Tetragonal SrY4Rh5 from first principles

The starting structure is a calculated one from the Alexandria database (agm006113929).

We optimised the atoms and lattice with plane-wave r2SCAN in our DFT code, keeping the symmetry. We then ran the hybrid HSE06 (our DFT code) on the result. For comparison we relaxed it with PBEsol (our DFT code) and the machine-learned potential MACE-MPA-0.

Computing times, on virtual CPUs of a shared AMD EPYC server
Method | k-points | One run
r2SCAN (our DFT code) | 10×10×2 | 54 s on 1 CPU
r2SCAN (VASP) | 10×10×2 | not given
PBEsol (our DFT code) | 10×10×2 | 37 s on 1 CPU
r2SCAN+SOC (our DFT code) | 10×10×2 | 92 s on 2 CPUs
HSE06 (our DFT code) | 10×10×2 | 52 s on 8 CPUs
MACE-MPA-0 | n/a | under 1 s on 1 CPU
One run is the wall time to compute the 10-atom cell from scratch, at fixed geometry with those k-points, plus any analysis of its bands, orbitals and charges, which differs between methods.

HSE06 tends to make a metal's bands too wide and its moments too large, so a GGA is often nearer to measurement. The density of states is a broadened average over interpolated bands, and can be 20% or more from the value at the Fermi level itself.

{"space_group": "P4/mmm (No. 123)", "abc_angstrom": [3.446, 3.446, 17.324], "angles": [90, 90, 90], "sites": [["Sr", "1a", 0, 0, 0], ["Y", "2g", 0, 0, 0.2065], ["Y", "2g", 0, 0, 0.4023], ["Rh", "1d", 0.5, 0.5, 0.5], ["Rh", "2h", 0.5, 0.5, 0.1201], ["Rh", "2h", 0.5, 0.5, 0.3074]]}

At 0 K, PBEsol finds no imaginary vibration at the zone centre.

Property | r2SCAN | HSE06 | PBEsol | MACE-MPA-0
Formation energy (eV/atom) | −0.747 | n/a | −0.660 | −0.719
Volume per atom (Å³) | 20.58 | n/a | 19.96 | 21.01
Bulk modulus (GPa) | n/a | n/a | 102 | 91
Density of states at E_F (states/eV per atom) | 0.47 | 0.37 | 0.50 | n/a
Shear modulus (GPa) | n/a | n/a | 33 | 35
Debye temperature from elasticity (K) | n/a | n/a | 250 | 260

It has no band gap in r2SCAN. It has none in HSE06 either. With 13×13×3 k-points in place of 10×10×2, r2SCAN gives a density of states at E_F of 0.41 states/eV per atom.